Relaxed structures: Al2PAs

Films of Al2PAs with (11-20) faces were cut to different thicknesses. Each has the bulk's composition, and bare surfaces. The in-plane lattice was held at the bulk's, and all atoms relaxed.

The (11-20) surface of Al2PAs (P3m1), 3.9 Å film, relaxed in LDA (VASP):
8
Lattice="6.4277 0 0 0 6.7726 0 0 0 14.9552" pbc="T T F"
As 0.918 3.424 6.22
P 4.142 5.602 6.395
Al 3.109 3.699 7.16
Al 6.286 5.336 7.191
Al 3.109 0.313 7.795
Al 6.286 1.95 7.765
P 4.142 2.215 8.56
As 0.918 0.038 8.735

The (11-20) surface of Al2PAs (P3m1), 5.9 Å film, relaxed in LDA (VASP):
12
Lattice="6.4277 0 0 0 6.7726 0 0 0 16.9105" pbc="T T F"
As 0.828 3.218 6.244
P 4.052 5.758 6.376
Al 3.078 3.74 6.898
Al 6.252 5.298 6.859
As 0.909 0.03 8.455
P 4.104 2.263 8.455
Al 0.092 2.377 8.455
Al 3.416 6.71 8.455
Al 3.078 3.74 10.012
Al 6.252 5.298 10.052
P 4.052 5.758 10.534
As 0.828 3.218 10.667

The (11-20) surface of Al2PAs (P3m1), 7.8 Å film, relaxed in LDA (VASP):
16
Lattice="6.4277 0 0 0 6.7726 0 0 0 18.8657" pbc="T T F"
As 0.819 3.257 6.197
P 4.041 5.72 6.413
Al 3.019 3.751 7.013
Al 6.22 5.264 6.977
Al 0.047 2.32 8.314
Al 3.365 6.754 8.396
As 0.885 0.022 8.491
P 4.089 2.26 8.465
As 0.885 3.408 10.375
P 4.089 5.646 10.4
Al 3.365 3.368 10.47
Al 0.047 5.706 10.552
Al 3.019 0.365 11.852
Al 6.22 1.877 11.889
P 4.041 2.334 12.453
As 0.819 6.643 12.669

The (11-20) surface of Al2PAs (P3m1), 9.8 Å film, relaxed in LDA (VASP):
20
Lattice="6.4277 0 0 0 6.7726 0 0 0 20.821" pbc="T T F"
As 0.801 3.235 6.219
P 4.017 5.723 6.423
Al 6.201 5.257 6.939
Al 3 3.753 7.015
As 0.879 0.033 8.417
Al 0.031 2.323 8.352
Al 3.349 6.748 8.42
P 4.076 2.25 8.462
As 0.862 3.382 10.411
Al 3.334 3.392 10.411
Al 0.022 5.678 10.411
P 4.072 5.663 10.411
As 0.879 0.033 12.404
P 4.076 2.25 12.359
Al 3.349 6.748 12.401
Al 0.031 2.323 12.469
Al 3 3.753 13.806
Al 6.201 5.257 13.882
P 4.017 5.723 14.398
As 0.801 3.235 14.602
